Relaxed structures: Nb2MoRu4Ag

In Nb2MoRu4Ag, every Ag atom was replaced by Cu, Rh or Ir. Each began in the structure of Nb2MoRu4Ag, and the atoms and the lattice relaxed within its symmetry.

Nb2MoRu4Ag (P4/mmm), relaxed in PBEsol (our DFT code):
{"group": "P4/mmm", "cell": {"a": 4.245, "c": 6.679}, "sites": [["Ag", "1c", 0.5, 0.5, 0], ["Mo", "1d", 0.5, 0.5, 0.5], ["Nb", "1a", 0, 0, 0], ["Nb", "1b", 0, 0, 0.5], ["Ru", "4i", 0, 0.5, 0.262]]}

Nb2MoRu4Ag (P4/mmm), relaxed in BEEF-vdW (VASP):
{"group": "P4/mmm", "cell": {"a": 4.348, "c": 6.652}, "sites": [["Ag", "1c", 0.5, 0.5, 0], ["Mo", "1d", 0.5, 0.5, 0.5], ["Nb", "1a", 0, 0, 0], ["Nb", "1b", 0, 0, 0.5], ["Ru", "4i", 0, 0.5, 0.2629]]}

Nb2MoRu4Ag (P4/mmm), relaxed in LDA (VASP):
{"group": "P4/mmm", "cell": {"a": 4.197, "c": 6.707}, "sites": [["Ag", "1c", 0.5, 0.5, 0], ["Mo", "1d", 0.5, 0.5, 0.5], ["Nb", "1a", 0, 0, 0], ["Nb", "1b", 0, 0, 0.5], ["Ru", "4i", 0, 0.5, 0.2606]]}

Nb2MoRu4Cu (P4/mmm), unstable to distortion according to a learned potential, relaxed in r2SCAN (our DFT code):
{"group": "P4/mmm", "cell": {"a": 4.338, "c": 6.243}, "sites": [["Cu", "1c", 0.5, 0.5, 0], ["Mo", "1d", 0.5, 0.5, 0.5], ["Nb", "1a", 0, 0, 0], ["Nb", "1b", 0, 0, 0.5], ["Ru", "4i", 0, 0.5, 0.2495]]}

Nb2MoRu4Cu (P4/mmm), unstable to distortion according to a learned potential, relaxed in HSE06 (our DFT code):
{"group": "P4/mmm", "cell": {"a": 4.326, "c": 6.201}, "sites": [["Cu", "1c", 0.5, 0.5, 0], ["Mo", "1d", 0.5, 0.5, 0.5], ["Nb", "1a", 0, 0, 0], ["Nb", "1b", 0, 0, 0.5], ["Ru", "4i", 0, 0.5, 0.2516]]}

Nb2MoRu4Rh (P4/mmm), relaxed in r2SCAN (our DFT code):
{"group": "P4/mmm", "cell": {"a": 3.924, "c": 7.698}, "sites": [["Mo", "1d", 0.5, 0.5, 0.5], ["Nb", "1a", 0, 0, 0], ["Nb", "1b", 0, 0, 0.5], ["Rh", "1c", 0.5, 0.5, 0], ["Ru", "4i", 0, 0.5, 0.2478]]}

Nb2MoRu4Rh (P4/mmm), relaxed in HSE06 (our DFT code):
{"group": "P4/mmm", "cell": {"a": 3.904, "c": 7.644}, "sites": [["Mo", "1d", 0.5, 0.5, 0.5], ["Nb", "1a", 0, 0, 0], ["Nb", "1b", 0, 0, 0.5], ["Rh", "1c", 0.5, 0.5, 0], ["Ru", "4i", 0, 0.5, 0.249]]}

Nb2MoRu4Ir (P4/mmm), relaxed in BEEF-vdW (VASP):
{"group": "P4/mmm", "cell": {"a": 3.952, "c": 7.797}, "sites": [["Ir", "1c", 0.5, 0.5, 0], ["Mo", "1d", 0.5, 0.5, 0.5], ["Nb", "1a", 0, 0, 0], ["Nb", "1b", 0, 0, 0.5], ["Ru", "4i", 0, 0.5, 0.2482]]}

Nb2MoRu4Ir (P4/mmm), relaxed in LDA (VASP):
{"group": "P4/mmm", "cell": {"a": 3.879, "c": 7.664}, "sites": [["Ir", "1c", 0.5, 0.5, 0], ["Mo", "1d", 0.5, 0.5, 0.5], ["Nb", "1a", 0, 0, 0], ["Nb", "1b", 0, 0, 0.5], ["Ru", "4i", 0, 0.5, 0.248]]}

Nb2MoRu4Ir (P4/mmm), relaxed in r2SCAN (our DFT code):
{"group": "P4/mmm", "cell": {"a": 3.922, "c": 7.735}, "sites": [["Ir", "1c", 0.5, 0.5, 0], ["Mo", "1d", 0.5, 0.5, 0.5], ["Nb", "1a", 0, 0, 0], ["Nb", "1b", 0, 0, 0.5], ["Ru", "4i", 0, 0.5, 0.2475]]}

Nb2MoRu4Ir (P4/mmm), relaxed in HSE06 (our DFT code):
{"group": "P4/mmm", "cell": {"a": 3.897, "c": 7.698}, "sites": [["Ir", "1c", 0.5, 0.5, 0], ["Mo", "1d", 0.5, 0.5, 0.5], ["Nb", "1a", 0, 0, 0], ["Nb", "1b", 0, 0, 0.5], ["Ru", "4i", 0, 0.5, 0.2488]]}

Nb2MoRu4Cu (P4/mmm), held on the lattice of Nb2MoRu4Ag, relaxed in PBEsol (our DFT code):
{"group": "P4/mmm", "cell": {"a": 4.245, "c": 6.679}, "sites": [["Cu", "1c", 0.5, 0.5, 0], ["Mo", "1d", 0.5, 0.5, 0.5], ["Nb", "1a", 0, 0, 0], ["Nb", "1b", 0, 0, 0.5], ["Ru", "4i", 0, 0.5, 0.2505]]}

Nb2MoRu4Cu (P4/mmm), held on the lattice of Nb2MoRu4Ag, relaxed in r2SCAN (our DFT code):
{"group": "P4/mmm", "cell": {"a": 4.36, "c": 6.444}, "sites": [["Cu", "1c", 0.5, 0.5, 0], ["Mo", "1d", 0.5, 0.5, 0.5], ["Nb", "1a", 0, 0, 0], ["Nb", "1b", 0, 0, 0.5], ["Ru", "4i", 0, 0.5, 0.2517]]}

Nb2MoRu4Cu (P4/mmm), held on the lattice of Nb2MoRu4Ag, relaxed in HSE06 (our DFT code):
{"group": "P4/mmm", "cell": {"a": 4.359, "c": 6.354}, "sites": [["Cu", "1c", 0.5, 0.5, 0], ["Mo", "1d", 0.5, 0.5, 0.5], ["Nb", "1a", 0, 0, 0], ["Nb", "1b", 0, 0, 0.5], ["Ru", "4i", 0, 0.5, 0.2538]]}
